Relaxed structures: Ba4Ta2O9

One point defect at a time was put into Ba4Ta2O9: Ba vacancy (site 1 of 3); Ba vacancy (site 2 of 3); Ba vacancy (site 3 of 3). The perfect cell has 30 atoms. Its lattice was held, and the atoms relaxed.

Ba4Ta2O9 (P63/m), relaxed in PBEsol (VASP):
{"group": "P6_3/m", "cell": {"a": 6.078, "c": 16.553}, "sites": [["Ba", "2a", 0, 0, 0.25], ["Ba", "2b", 0, 0, 0], ["Ba", "4f", "1/3", "2/3", 0.1348], ["O", "6h", 0.045, 0.5717, 0.75], ["O", "12i", 0.1072, 0.3544, 0.6087], ["Ta", "4f", "1/3", "2/3", 0.66]]}

A neutral Ba vacancy (site 1 of 3) in Ba4Ta2O9 (P63/m), 30-atom cell, spin-polarized, relaxed in PBEsol (VASP):
{"group": "P-6", "cell": {"a": 6.078, "c": 16.553}, "sites": [["Ba", "1f", "2/3", "1/3", 0.5], ["Ba", "2g", 0, 0, 0.1106], ["Ba", "2h", "1/3", "2/3", 0.3816], ["Ba", "2i", "2/3", "1/3", 0.2464], ["O", "3j", 0.1622, 0.3942, 0], ["O", "3k", 0.0976, 0.8092, 0.5], ["O", "6l", 0.0394, 0.6126, 0.1504], ["O", "6l", 0.3145, 0.091, 0.3594], ["Ta", "2g", 0, 0, 0.4095], ["Ta", "2h", "1/3", "2/3", 0.0962]]}

A neutral Ba vacancy (site 2 of 3) in Ba4Ta2O9 (P63/m), 30-atom cell, spin-polarized, relaxed in PBEsol (VASP):
29
Lattice="6.0781 0 0 -3.0391 5.2638 0 0 0 16.5526" pbc="T T T"
Ba 0 0 0.019
O 4.38 0.712 1.845
O 1.466 1.115 1.845
O 3.271 3.437 1.845
Ta 3.039 1.755 2.644
Ba 0 0 3.842
O 2.715 0.335 4.205
O 4.43 2.184 4.205
O 1.972 2.745 4.205
Ta 3.039 1.755 5.745
Ba 0 3.509 5.837
O 4.18 0.49 6.559
O 1.373 1.399 6.559
O 3.564 3.375 6.559
Ba 0 0 8.261
O -0.42 1.858 10.08
O 1.64 3.971 10.08
O -1.22 4.699 10.08
Ba 3.039 1.755 10.481
Ta 0 3.509 10.908
Ba 0 0 12.421
O 1.167 2.497 12.4
O -1.46 3.004 12.4
O 0.293 5.026 12.4
Ta 0 3.509 13.897
Ba 3.039 1.755 14.351
O -0.412 1.847 14.704
O 1.646 3.983 14.704
O -1.234 4.698 14.704

A neutral Ba vacancy (site 3 of 3) in Ba4Ta2O9 (P63/m), 30-atom cell, spin-polarized, relaxed in PBEsol (VASP):
{"group": "P-3", "cell": {"a": 6.078, "c": 16.553}, "sites": [["Ba", "1b", 0, 0, 0.5], ["Ba", "2c", 0, 0, 0.2118], ["Ba", "2d", "1/3", "2/3", 0.0579], ["Ba", "2d", "1/3", "2/3", 0.3484], ["O", "6g", 0.0591, 0.5942, 0.7557], ["O", "6g", 0.099, 0.3589, 0.6112], ["O", "6g", 0.0998, 0.3689, 0.9028], ["Ta", "2d", "1/3", "2/3", 0.6612], ["Ta", "2d", "1/3", "2/3", 0.8462]]}
